Relaxed structures: RuPdSi4

One point defect at a time was put into RuPdSi4: Si vacancy (4-fold site); Ru vacancy; Pd vacancy. The perfect cell has 24 atoms. Its lattice was held, and the atoms relaxed.

A neutral Pd vacancy in RuPdSi4 (R-3m), 24-atom cell, relaxed in r2SCAN (VASP):
23
Lattice="-8.0291 0 0 4.0145 -6.9534 0 -4.0145 -2.3178 6.6016" pbc="T T T"
Pd 0.531 -6.944 0.085
Si -4.328 -4.528 0.705
Si 0.032 -4.619 0.835
Si -5.881 -0.827 0.873
Si -1.667 -1.281 0.977
Si -6.183 -3.279 2.387
Si 0.234 -7.081 2.536
Si -2.215 -3.699 2.471
Si -4.1 -7.098 2.563
Ru -4.397 -4.757 3.085
Ru -1.918 -7.945 3.3
Ru -0.036 -4.684 3.3
Ru -9.962 -1.544 3.514
Si -4.109 -2.458 4.036
Si -6.122 -6.078 4.128
Si -2.247 -5.648 4.063
Si -7.789 -2.351 4.213
Si -4.302 -4.395 5.622
Si -1.802 -7.817 5.726
Si -8.043 -4.593 5.764
Si -5.783 -8.323 5.894
Pd -2.277 -5.323 6.514
Pd -6.146 -5.996 6.6

A neutral Pd vacancy in RuPdSi4 (R-3m), 24-atom cell, relaxed in PBE (VASP):
23
Lattice="-8.0849 0 0 4.0424 -7.0017 0 -4.0424 -2.3339 6.6531" pbc="T T T"
Pd 0.52 -6.998 0.078
Si -4.35 -4.583 0.718
Si 0.028 -4.658 0.85
Si -5.957 -0.836 0.882
Si -1.677 -1.282 0.982
Si -6.22 -3.315 2.414
Si -2.207 -3.711 2.496
Si -4.121 -7.136 2.563
Si 0.223 -7.114 2.551
Ru -4.403 -4.782 3.116
Ru -1.934 -8.004 3.325
Ru -0.034 -4.714 3.325
Ru -10.037 -1.529 3.534
Si -2.242 -5.691 4.1
Si -4.131 -2.463 4.088
Si -6.164 -6.094 4.154
Si -7.858 -2.37 4.237
Si -4.326 -4.421 5.669
Si -1.8 -7.904 5.769
Si -8.102 -4.632 5.801
Si -5.849 -8.386 5.932
Pd -2.29 -5.376 6.572
Pd -6.192 -6.043 6.652
